Relaxed structures: PbTiO3

A uniaxial stress strained PbTiO3 along [001]. Positive strain is tensile. The atoms and the rest of the lattice relaxed, so that the only stress is the imposed one.

PbTiO3 (P4mm), -1.6% uniaxial strain along [001], relaxed in PBE (VASP):
{"group": "P4mm", "cell": {"a": 3.853, "c": 4.684}, "sites": [["O", "1b", 0.5, 0.5, 0.9687], ["O", "2c", 0, 0.5, 0.4878], ["Pb", "1a", 0, 0, 0.1505], ["Ti", "1b", 0.5, 0.5, 0.5955]]}
